Relaxed structures: Ca6S5

In Ca6S5, every Ca atom was replaced by Mg, Sr or Ba. Each began in the structure of Ca6S5, and the atoms and the lattice relaxed within its symmetry.

Ca6S5 (C2/m), relaxed in r2SCAN (our DFT code):
{"group": "C2/m", "cell": {"a": 6.955, "b": 12.046, "c": 6.956, "beta": 109.48}, "sites": [["Ca", "4i", 0.2493, 0.5, 0.2502], ["Ca", "8j", 0.2493, 0.3338, 0.7492], ["S", "2a", 0, 0, 0], ["S", "4g", 0, 0.3329, 0], ["S", "4h", 0, 0.1666, 0.5]]}

Ca6S5 (C2/m), relaxed in N12 (VASP):
{"group": "C2/m", "cell": {"a": 6.864, "b": 11.887, "c": 6.865, "beta": 109.49}, "sites": [["Ca", "4i", 0.2493, 0.5, 0.25], ["Ca", "8j", 0.2493, 0.3337, 0.7491], ["S", "2a", 0, 0, 0], ["S", "4g", 0, 0.3328, 0], ["S", "4h", 0, 0.1665, 0.5]]}

Mg6S5 (C2/m), relaxed in PBEsol (our DFT code):
{"group": "C2/m", "cell": {"a": 6.277, "b": 10.862, "c": 6.269, "beta": 109.48}, "sites": [["Mg", "4i", 0.2392, 0.5, 0.256], ["Mg", "8j", 0.242, 0.3398, 0.7448], ["S", "2a", 0, 0, 0], ["S", "4g", 0, 0.3327, 0], ["S", "4h", 0, 0.167, 0.5]]}

Mg6S5 (C2/m), relaxed in N12 (VASP):
{"group": "C2/m", "cell": {"a": 6.212, "b": 10.752, "c": 6.201, "beta": 109.47}, "sites": [["Mg", "4i", 0.2377, 0.5, 0.257], ["Mg", "8j", 0.241, 0.3406, 0.7441], ["S", "2a", 0, 0, 0], ["S", "4g", 0, 0.3327, 0], ["S", "4h", 0, 0.167, 0.5]]}

Sr6S5 (C2/m), relaxed in r2SCAN (our DFT code):
{"group": "C2/m", "cell": {"a": 7.403, "b": 12.821, "c": 7.405, "beta": 109.49}, "sites": [["S", "2a", 0, 0, 0], ["S", "4g", 0, 0.3326, 0], ["S", "4h", 0, 0.1665, 0.5], ["Sr", "4i", 0.2495, 0, 0.7508], ["Sr", "8j", 0.2499, 0.1669, 0.2503]]}

Sr6S5 (C2/m), relaxed in PBEsol (our DFT code):
{"group": "C2/m", "cell": {"a": 7.314, "b": 12.666, "c": 7.317, "beta": 109.5}, "sites": [["S", "2a", 0, 0, 0], ["S", "4g", 0, 0.3323, 0], ["S", "4h", 0, 0.1664, 0.5], ["Sr", "4i", 0.2494, 0, 0.7512], ["Sr", "8j", 0.2497, 0.1671, 0.2503]]}

Sr6S5 (C2/m), relaxed in N12 (VASP):
{"group": "C2/m", "cell": {"a": 7.318, "b": 12.673, "c": 7.32, "beta": 109.5}, "sites": [["S", "2a", 0, 0, 0], ["S", "4g", 0, 0.3326, 0], ["S", "4h", 0, 0.1665, 0.5], ["Sr", "4i", 0.2493, 0, 0.7511], ["Sr", "8j", 0.2497, 0.1671, 0.2503]]}

Sr6S5 (C2/m), held on the lattice of Ca6S5, relaxed in r2SCAN (our DFT code):
{"group": "C2/m", "cell": {"a": 6.955, "b": 12.046, "c": 6.956, "beta": 109.48}, "sites": [["S", "2a", 0, 0, 0], ["S", "4g", 0, 0.3294, 0], ["S", "4h", 0, 0.1659, 0.5], ["Sr", "4i", 0.2424, 0.5, 0.253], ["Sr", "8j", 0.2435, 0.3377, 0.7445]]}

Sr6S5 (C2/m), held on the lattice of Ca6S5, relaxed in PBEsol (our DFT code):
{"group": "C2/m", "cell": {"a": 6.879, "b": 11.914, "c": 6.881, "beta": 109.49}, "sites": [["S", "2a", 0, 0, 0], ["S", "4g", 0, 0.3295, 0], ["S", "4h", 0, 0.1657, 0.5], ["Sr", "4i", 0.2439, 0.5, 0.2514], ["Sr", "8j", 0.245, 0.3368, 0.7454]]}

Sr6S5 (C2/m), held on the lattice of Ca6S5, relaxed in N12 (VASP):
{"group": "C2/m", "cell": {"a": 6.864, "b": 11.887, "c": 6.865, "beta": 109.49}, "sites": [["S", "2a", 0, 0, 0], ["S", "4g", 0, 0.3292, 0], ["S", "4h", 0, 0.1658, 0.5], ["Sr", "4i", 0.2429, 0.5, 0.2523], ["Sr", "8j", 0.2439, 0.3374, 0.7446]]}
